Mo7Pt (P4/mmm)

This crystal was modelled from Fe7Pt (P4/mmm; itself made from PtNi3 by substitution) by replacing Fe by Mo.

We optimised the atoms and lattice with plane-wave PBEsol in VASP, keeping the symmetry. For comparison we relaxed it with the machine-learned potential SevenNet-0.

Computing times, on virtual CPUs of a shared Intel Xeon server
Method | k-points | One run
PBEsol (VASP) | 9×9×6 | not given
SevenNet-0 | n/a | under 1 s on 1 CPU
PBEsol+DMFT (w2dynamics) | 10×10×6 | 17 min on 16 CPUs
One run is the wall time to compute the 8-atom cell from scratch, at fixed geometry with those k-points, plus any analysis of its bands, orbitals and charges, which differs between methods. DMFT's k-points and times are for primitive cells, which can have fewer atoms, and one run covers its bands and all the iterations of its loop.

A machine-learned potential finds that this structure, once disturbed, distorts and gains at least 9 meV per atom. Optical values are for the mean permittivity over polarisations, from direct transitions, broadened by 0.1 eV or more, and lack excitons, local fields and phonons. They have a k-mesh of their own (14×14×10), which can leave them a few per cent off. Free electrons have Gaussian fillings of 0.2 eV here, and an assumed damping of 0.1 eV. In tests on known metals, the reflectance of orange or red light was typically 5 points off, but up to 30 in coloured ones such as copper and gold. In tests on known crystals, the index and extinction at 193 nm were typically 0.1 off, and at times 0.6. The density of states is a broadened average over interpolated bands, and can be 20% or more from the value at the Fermi level itself.

The crystal is tetragonal, P4/mmm (No. 123), with a = 4.427 Å, c = 6.275 Å. Its sites are Mo 4i (0, 1/2, 0.262), 1c (1/2, 1/2, 0), 1d (1/2, 1/2, 1/2), 1b (0, 0, 1/2); Pt 1a (0, 0, 0).

Property | Method and value
Formation energy (eV/atom) | PBEsol gives 0.064, SevenNet-0 gives −0.100
Volume per atom (Å³) | PBEsol gives 15.37, SevenNet-0 gives 15.84
Reflectance at 589 nm (%) | PBEsol gives 64.1
Refractive index at 589 nm | PBEsol gives 3.60
Extinction coefficient at 193 nm | PBEsol gives 3.04
Density of states at E_F (states/eV per atom) | PBEsol gives 1.04

It has no band gap in PBEsol, and the states at the Fermi level are mainly Mo d. Dynamical mean-field theory (PBEsol+DMFT in w2dynamics; U = 3.2 eV and J = 0.53 eV on Mo d) describes the paramagnet at 600 K. Such results depend on U and J. The paramagnet is a Fermi liquid. It has a mass enhancement of 1.1 and no large unscreened d moment.

At 0 K, SevenNet-0 finds it unstable, with imaginary vibration at the zone centre (down to 74i cm⁻¹). In PBEsol it is unstable against its elements.